Relaxed structures: Mg2Al2MnS6

In Mg2Al2MnS6, every Mn atom was replaced by Fe, Zn or Cd. Each began in the structure of Mg2Al2MnS6, and the atoms and the lattice relaxed within its symmetry.

Mg2Al2MnS6 (C2/m), spin-polarized, relaxed in BEEF-vdW (VASP):
{"group": "C2/m", "cell": {"a": 6.174, "b": 10.901, "c": 6.329, "beta": 109.2}, "sites": [["Al", "4h", 0, 0.3311, 0.5], ["Mg", "4g", 0, 0.1621, 0], ["Mn", "2c", 0, 0, 0.5], ["S", "4i", 0.232, 0.5, 0.7266], ["S", "8j", 0.2462, 0.18, 0.7326]]}

Mg2Al2FeS6 (C2/m), spin-polarized, relaxed in PBEsol (VASP):
{"group": "C2/m", "cell": {"a": 6.086, "b": 10.591, "c": 6.231, "beta": 109.26}, "sites": [["Al", "4h", 0, 0.3302, 0.5], ["Fe", "2c", 0, 0, 0.5], ["Mg", "4g", 0, 0.1641, 0], ["S", "4i", 0.2401, 0.5, 0.7219], ["S", "8j", 0.2434, 0.1727, 0.7305]]}

Mg2Al2ZnS6 (C2/m), relaxed in PBEsol (VASP):
{"group": "C2/m", "cell": {"a": 6.05, "b": 10.771, "c": 6.252, "beta": 108.67}, "sites": [["Al", "4h", 0, 0.3292, 0.5], ["Mg", "4g", 0, 0.1615, 0], ["S", "4i", 0.2415, 0.5, 0.719], ["S", "8j", 0.249, 0.1776, 0.7341], ["Zn", "2c", 0, 0, 0.5]]}

Mg2Al2ZnS6 (C2/m), relaxed in BEEF-vdW (VASP):
{"group": "C2/m", "cell": {"a": 6.113, "b": 10.993, "c": 6.309, "beta": 108.46}, "sites": [["Al", "4h", 0, 0.3285, 0.5], ["Mg", "4g", 0, 0.1612, 0], ["S", "4i", 0.2423, 0.5, 0.7186], ["S", "8j", 0.2495, 0.3193, 0.2656], ["Zn", "2c", 0, 0, 0.5]]}

Mg2Al2CdS6 (C2/m), relaxed in PBEsol (VASP):
{"group": "C2/m", "cell": {"a": 6.131, "b": 11.04, "c": 6.267, "beta": 108.87}, "sites": [["Al", "4h", 0, 0.3309, 0.5], ["Cd", "2c", 0, 0, 0.5], ["Mg", "4g", 0, 0.1586, 0], ["S", "4i", 0.2219, 0.5, 0.7329], ["S", "8j", 0.2491, 0.3148, 0.2641]]}

Mg2Al2CdS6 (C2/m), relaxed in BEEF-vdW (VASP):
{"group": "C2/m", "cell": {"a": 6.21, "b": 11.213, "c": 6.344, "beta": 108.96}, "sites": [["Al", "4h", 0, 0.3302, 0.5], ["Cd", "2c", 0, 0, 0.5], ["Mg", "4g", 0, 0.1591, 0], ["S", "4i", 0.2226, 0.5, 0.7331], ["S", "8j", 0.2489, 0.3129, 0.2646]]}
